Relaxed structures: CrPt3

In CrPt3, one Cr atom in 8 was replaced by Si, Ru or Pd. All runs used one cell of 32 atoms, in which the atoms and the lattice relaxed.

Si substituting for Cr in CrPt3 (Pm-3m), 1 in 8, spin-polarized, relaxed in r2SCAN:
{"group": "Pm-3m", "cell": {"a": 7.788}, "sites": [["Cr", "1b", 0.5, 0.5, 0.5], ["Cr", "3c", 0, 0.5, 0.5], ["Cr", "3d", 0, 0, 0.5], ["Pt", "12i", 0, 0.2484, 0.2484], ["Pt", "12j", 0.2495, 0.2495, 0.5], ["Si", "1a", 0, 0, 0]]}

Si substituting for Cr in CrPt3 (Pm-3m), 1 in 8, spin-polarized, relaxed in PBEsol:
{"group": "Pm-3m", "cell": {"a": 7.726}, "sites": [["Cr", "1b", 0.5, 0.5, 0.5], ["Cr", "3c", 0, 0.5, 0.5], ["Cr", "3d", 0, 0, 0.5], ["Pt", "12i", 0, 0.2497, 0.2497], ["Pt", "12j", 0.2499, 0.2499, 0.5], ["Si", "1a", 0, 0, 0]]}

Si substituting for Cr in CrPt3 (Pm-3m), 1 in 8, spin-polarized, relaxed in HSE06:
{"group": "Pm-3m", "cell": {"a": 7.792}, "sites": [["Cr", "1b", 0.5, 0.5, 0.5], ["Cr", "3c", 0, 0.5, 0.5], ["Cr", "3d", 0, 0, 0.5], ["Pt", "12i", 0, 0.247, 0.247], ["Pt", "12j", 0.2484, 0.2484, 0.5], ["Si", "1a", 0, 0, 0]]}

Ru substituting for Cr in CrPt3 (Pm-3m), 1 in 8, spin-polarized, relaxed in r2SCAN:
{"group": "Pm-3m", "cell": {"a": 7.803}, "sites": [["Cr", "1b", 0.5, 0.5, 0.5], ["Cr", "3c", 0, 0.5, 0.5], ["Cr", "3d", 0, 0, 0.5], ["Pt", "12i", 0, 0.2502, 0.2502], ["Pt", "12j", 0.2504, 0.2504, 0.5], ["Ru", "1a", 0, 0, 0]]}

Ru substituting for Cr in CrPt3 (Pm-3m), 1 in 8, spin-polarized, relaxed in PBEsol (doubtful):
{"group": "Pm-3m", "cell": {"a": 7.732}, "sites": [["Cr", "1b", 0.5, 0.5, 0.5], ["Cr", "3c", 0, 0.5, 0.5], ["Cr", "3d", 0, 0, 0.5], ["Pt", "12i", 0, 0.2505, 0.2505], ["Pt", "12j", 0.2502, 0.2502, 0.5], ["Ru", "1a", 0, 0, 0]]}

Ru substituting for Cr in CrPt3 (Pm-3m), 1 in 8, spin-polarized, relaxed in HSE06 (doubtful):
{"group": "Pm-3m", "cell": {"a": 7.82}, "sites": [["Cr", "1b", 0.5, 0.5, 0.5], ["Cr", "3c", 0, 0.5, 0.5], ["Cr", "3d", 0, 0, 0.5], ["Pt", "12i", 0, 0.2505, 0.2505], ["Pt", "12j", 0.2494, 0.2494, 0.5], ["Ru", "1a", 0, 0, 0]]}

Ru substituting for Cr in CrPt3 (Pm-3m), 1 in 8, spin-polarized, relaxed in HSE12s (doubtful):
{"group": "Pm-3m", "cell": {"a": 7.841}, "sites": [["Cr", "1b", 0.5, 0.5, 0.5], ["Cr", "3c", 0, 0.5, 0.5], ["Cr", "3d", 0, 0, 0.5], ["Pt", "12i", 0, 0.2501, 0.2501], ["Pt", "12j", 0.2493, 0.2493, 0.5], ["Ru", "1a", 0, 0, 0]]}

Pd substituting for Cr in CrPt3 (Pm-3m), 1 in 8, spin-polarized, relaxed in r2SCAN:
{"group": "Pm-3m", "cell": {"a": 7.798}, "sites": [["Cr", "1b", 0.5, 0.5, 0.5], ["Cr", "3c", 0, 0.5, 0.5], ["Cr", "3d", 0, 0, 0.5], ["Pd", "1a", 0, 0, 0], ["Pt", "12i", 0, 0.2527, 0.2527], ["Pt", "12j", 0.2509, 0.2509, 0.5]]}

Pd substituting for Cr in CrPt3 (Pm-3m), 1 in 8, spin-polarized, relaxed in PBEsol:
{"group": "Pm-3m", "cell": {"a": 7.731}, "sites": [["Cr", "1b", 0.5, 0.5, 0.5], ["Cr", "3c", 0, 0.5, 0.5], ["Cr", "3d", 0, 0, 0.5], ["Pd", "1a", 0, 0, 0], ["Pt", "12i", 0, 0.2533, 0.2533], ["Pt", "12j", 0.2507, 0.2507, 0.5]]}

Pd substituting for Cr in CrPt3 (Pm-3m), 1 in 8, spin-polarized, relaxed in HSE06:
{"group": "Pm-3m", "cell": {"a": 7.81}, "sites": [["Cr", "1b", 0.5, 0.5, 0.5], ["Cr", "3c", 0, 0.5, 0.5], ["Cr", "3d", 0, 0, 0.5], ["Pd", "1a", 0, 0, 0], ["Pt", "12i", 0, 0.2521, 0.2521], ["Pt", "12j", 0.2519, 0.2519, 0.5]]}

Pd substituting for Cr in CrPt3 (Pm-3m), 1 in 8, spin-polarized, relaxed in HSE12s (doubtful):
{"group": "Pm-3m", "cell": {"a": 7.829}, "sites": [["Cr", "1b", 0.5, 0.5, 0.5], ["Cr", "3c", 0, 0.5, 0.5], ["Cr", "3d", 0, 0, 0.5], ["Pd", "1a", 0, 0, 0], ["Pt", "12i", 0, 0.2512, 0.2512], ["Pt", "12j", 0.2516, 0.2516, 0.5]]}
